Relaxed structures: W2S3Se

Sheets with different numbers of (001) layers were taken from layered W2S3Se, stacked as in the bulk. Indices refer to the conventional cell of the ordered crystal (P2/m). On the hexagonal axes of the simpler crystal in which S and Se aren't told apart, (001) is of the type {0001}. Each sheet stands free in vacuum, and its atoms and in-plane lattice relaxed.

W2S3Se (P2/m), relaxed in PBE+D3(BJ) (GPAW):
{"group": "P2/m", "cell": {"a": 5.508, "b": 3.184, "c": 12.32, "beta": 90.49}, "sites": [["S", "2m", 0.3316, 0, 0.8809], ["S", "2n", 0.1697, 0.5, 0.117], ["S", "2n", 0.1733, 0.5, 0.3715], ["Se", "2m", 0.3252, 0, 0.6148], ["W", "2m", 0.3358, 0, 0.2448], ["W", "2n", 0.1597, 0.5, 0.7555]]}

A sheet of W2S3Se (P2/m), 1 layer, relaxed in PBE+D3(BJ) (GPAW):
6
Lattice="5.5172 0 0 0 3.1888 0 0 0 16.306" pbc="T T F"
S 3.678 0 6.526
S 0.923 1.594 6.496
W 1.827 0 8.072
W 4.612 1.594 8.073
S 0.922 1.594 9.635
Se 3.678 0 9.808

A sheet of W2S3Se (P2/m), 2 layers, relaxed in PBE+D3(BJ) (GPAW):
12
Lattice="5.5121 0 0 0 3.1862 0 0 0 22.4424" pbc="T T F"
S 3.676 0 6.514
S 0.926 1.593 6.488
W 1.829 0 8.065
W 4.61 1.593 8.062
S 0.921 1.593 9.626
Se 3.682 0 9.796
Se 1.718 0 12.646
S 4.48 1.593 12.816
W 3.571 0 14.378
W 0.79 1.593 14.381
S 1.724 0 15.928
S 4.474 1.593 15.955
